Relaxed structures: BaZnGa

In BaZnGa, one Ba atom in 8 was replaced by Ca, Sr or Cs. All runs used one cell of 24 atoms, in which the atoms and the lattice relaxed.

BaZnGa (P63/mmc), relaxed in r2SCAN+D4:
{"group": "P6_3/mmc", "cell": {"a": 4.386, "c": 10.217}, "sites": [["Ba", "2a", 0, 0, 0], ["Ga", "2c", "1/3", "2/3", 0.25], ["Zn", "2d", "1/3", "2/3", 0.75]]}

BaZnGa (P63/mmc), relaxed in HISS:
{"group": "P6_3/mmc", "cell": {"a": 4.436, "c": 10.355}, "sites": [["Ba", "2a", 0, 0, 0], ["Ga", "2c", "1/3", "2/3", 0.25], ["Zn", "2d", "1/3", "2/3", 0.75]]}

BaZnGa (P63/mmc), relaxed in HSE06:
{"group": "P6_3/mmc", "cell": {"a": 4.454, "c": 10.34}, "sites": [["Ba", "2a", 0, 0, 0], ["Ga", "2c", "1/3", "2/3", 0.25], ["Zn", "2d", "1/3", "2/3", 0.75]]}

Ca substituting for Ba in BaZnGa (P63/mmc), 1 in 8, relaxed in r2SCAN:
{"group": "P-3m1", "cell": {"a": 8.774, "c": 10.079}, "sites": [["Ba", "1b", 0, 0, 0.5], ["Ba", "3e", 0, 0.5, 0], ["Ba", "3f", 0, 0.5, 0.5], ["Ca", "1a", 0, 0, 0], ["Ga", "2d", "1/3", "2/3", 0.2553], ["Ga", "6i", 0.1646, 0.3292, 0.7568], ["Zn", "2d", "1/3", "2/3", 0.7506], ["Zn", "6i", 0.1653, 0.3305, 0.243]]}

Ca substituting for Ba in BaZnGa (P63/mmc), 1 in 8, relaxed in PBEsol:
{"group": "P-3m1", "cell": {"a": 8.745, "c": 9.723}, "sites": [["Ba", "1b", 0, 0, 0.5], ["Ba", "3e", 0, 0.5, 0], ["Ba", "3f", 0, 0.5, 0.5], ["Ca", "1a", 0, 0, 0], ["Ga", "2d", "1/3", "2/3", 0.257], ["Ga", "6i", 0.1648, 0.3296, 0.7575], ["Zn", "2d", "1/3", "2/3", 0.7489], ["Zn", "6i", 0.1653, 0.3306, 0.2421]]}

Ca substituting for Ba in BaZnGa (P63/mmc), 1 in 8, relaxed in HISS:
{"group": "P-3m1", "cell": {"a": 8.861, "c": 10.131}, "sites": [["Ba", "1b", 0, 0, 0.5], ["Ba", "3e", 0, 0.5, 0], ["Ba", "3f", 0, 0.5, 0.5], ["Ca", "1a", 0, 0, 0], ["Ga", "2d", "1/3", "2/3", 0.2565], ["Ga", "6i", 0.1649, 0.3298, 0.7567], ["Zn", "2d", "1/3", "2/3", 0.7517], ["Zn", "6i", 0.1653, 0.3306, 0.2435]]}

Ca substituting for Ba in BaZnGa (P63/mmc), 1 in 8, relaxed in HSE06:
{"group": "P-3m1", "cell": {"a": 8.901, "c": 10.102}, "sites": [["Ba", "1b", 0, 0, 0.5], ["Ba", "3e", 0, 0.5, 0], ["Ba", "3f", 0, 0.5, 0.5], ["Ca", "1a", 0, 0, 0], ["Ga", "2d", "1/3", "2/3", 0.2572], ["Ga", "6i", 0.1648, 0.3296, 0.7571], ["Zn", "2d", "1/3", "2/3", 0.7511], ["Zn", "6i", 0.1653, 0.3305, 0.243]]}

Sr substituting for Ba in BaZnGa (P63/mmc), 1 in 8, relaxed in r2SCAN:
{"group": "P-3m1", "cell": {"a": 8.782, "c": 10.18}, "sites": [["Ba", "1b", 0, 0, 0.5], ["Ba", "3e", 0, 0.5, 0], ["Ba", "3f", 0, 0.5, 0.5], ["Ga", "2d", "1/3", "2/3", 0.2536], ["Ga", "6i", 0.1656, 0.3312, 0.7539], ["Sr", "1a", 0, 0, 0], ["Zn", "2d", "1/3", "2/3", 0.7497], ["Zn", "6i", 0.1659, 0.3318, 0.2459]]}

Sr substituting for Ba in BaZnGa (P63/mmc), 1 in 8, relaxed in PBEsol:
{"group": "P-3m1", "cell": {"a": 8.728, "c": 9.889}, "sites": [["Ba", "1b", 0, 0, 0.5], ["Ba", "3e", 0, 0.5, 0], ["Ba", "3f", 0, 0.5, 0.5], ["Ga", "2d", "1/3", "2/3", 0.2548], ["Ga", "6i", 0.1659, 0.3317, 0.7541], ["Sr", "1a", 0, 0, 0], ["Zn", "2d", "1/3", "2/3", 0.7482], ["Zn", "6i", 0.166, 0.332, 0.2455]]}

Sr substituting for Ba in BaZnGa (P63/mmc), 1 in 8, relaxed in r2SCAN+D4:
{"group": "P-3m1", "cell": {"a": 8.758, "c": 10.117}, "sites": [["Ba", "1b", 0, 0, 0.5], ["Ba", "3e", 0, 0.5, 0], ["Ba", "3f", 0, 0.5, 0.5], ["Ga", "2d", "1/3", "2/3", 0.2536], ["Ga", "6i", 0.1656, 0.3312, 0.7539], ["Sr", "1a", 0, 0, 0], ["Zn", "2d", "1/3", "2/3", 0.7498], ["Zn", "6i", 0.1659, 0.3318, 0.2459]]}

Sr substituting for Ba in BaZnGa (P63/mmc), 1 in 8, relaxed in HISS:
{"group": "P-3m1", "cell": {"a": 8.861, "c": 10.246}, "sites": [["Ba", "1b", 0, 0, 0.5], ["Ba", "3e", 0, 0.5, 0], ["Ba", "3f", 0, 0.5, 0.5], ["Ga", "2d", "1/3", "2/3", 0.2545], ["Ga", "6i", 0.1658, 0.3315, 0.7541], ["Sr", "1a", 0, 0, 0], ["Zn", "2d", "1/3", "2/3", 0.7496], ["Zn", "6i", 0.166, 0.3319, 0.246]]}

Sr substituting for Ba in BaZnGa (P63/mmc), 1 in 8, relaxed in HSE06:
{"group": "P-3m1", "cell": {"a": 8.899, "c": 10.231}, "sites": [["Ba", "1b", 0, 0, 0.5], ["Ba", "3e", 0, 0.5, 0], ["Ba", "3f", 0, 0.5, 0.5], ["Ga", "2d", "1/3", "2/3", 0.255], ["Ga", "6i", 0.1657, 0.3315, 0.7542], ["Sr", "1a", 0, 0, 0], ["Zn", "2d", "1/3", "2/3", 0.7493], ["Zn", "6i", 0.166, 0.332, 0.2458]]}

Cs substituting for Ba in BaZnGa (P63/mmc), 1 in 8, relaxed in r2SCAN:
{"group": "P-3m1", "cell": {"a": 8.802, "c": 10.431}, "sites": [["Ba", "1b", 0, 0, 0.5], ["Ba", "3e", 0, 0.5, 0], ["Ba", "3f", 0, 0.5, 0.5], ["Cs", "1a", 0, 0, 0], ["Ga", "2d", "1/3", "2/3", 0.2424], ["Ga", "6i", 0.1686, 0.3373, 0.7394], ["Zn", "2d", "1/3", "2/3", 0.7536], ["Zn", "6i", 0.1675, 0.335, 0.2582]]}

Cs substituting for Ba in BaZnGa (P63/mmc), 1 in 8, relaxed in PBEsol:
{"group": "P-3m1", "cell": {"a": 8.74, "c": 10.132}, "sites": [["Ba", "1b", 0, 0, 0.5], ["Ba", "3e", 0, 0.5, 0], ["Ba", "3f", 0, 0.5, 0.5], ["Cs", "1a", 0, 0, 0], ["Ga", "2d", "1/3", "2/3", 0.2434], ["Ga", "6i", 0.1685, 0.337, 0.7395], ["Zn", "2d", "1/3", "2/3", 0.7554], ["Zn", "6i", 0.1675, 0.3349, 0.2592]]}

Cs substituting for Ba in BaZnGa (P63/mmc), 1 in 8, relaxed in r2SCAN+D4:
{"group": "P-3m1", "cell": {"a": 8.775, "c": 10.369}, "sites": [["Ba", "1b", 0, 0, 0.5], ["Ba", "3e", 0, 0.5, 0], ["Ba", "3f", 0, 0.5, 0.5], ["Cs", "1a", 0, 0, 0], ["Ga", "2d", "1/3", "2/3", 0.243], ["Ga", "6i", 0.1686, 0.3373, 0.7398], ["Zn", "2d", "1/3", "2/3", 0.7533], ["Zn", "6i", 0.1674, 0.3349, 0.258]]}

Cs substituting for Ba in BaZnGa (P63/mmc), 1 in 8, relaxed in HISS:
{"group": "P-3m1", "cell": {"a": 8.893, "c": 10.488}, "sites": [["Ba", "1b", 0, 0, 0.5], ["Ba", "3e", 0, 0.5, 0], ["Ba", "3f", 0, 0.5, 0.5], ["Cs", "1a", 0, 0, 0], ["Ga", "2d", "1/3", "2/3", 0.2393], ["Ga", "6i", 0.1688, 0.3376, 0.738], ["Zn", "2d", "1/3", "2/3", 0.7571], ["Zn", "6i", 0.1676, 0.3352, 0.2595]]}

Cs substituting for Ba in BaZnGa (P63/mmc), 1 in 8, relaxed in HSE06:
{"group": "P-3m1", "cell": {"a": 8.931, "c": 10.478}, "sites": [["Ba", "1b", 0, 0, 0.5], ["Ba", "3e", 0, 0.5, 0], ["Ba", "3f", 0, 0.5, 0.5], ["Cs", "1a", 0, 0, 0], ["Ga", "2d", "1/3", "2/3", 0.2386], ["Ga", "6i", 0.1688, 0.3376, 0.7375], ["Zn", "2d", "1/3", "2/3", 0.757], ["Zn", "6i", 0.1677, 0.3354, 0.2597]]}
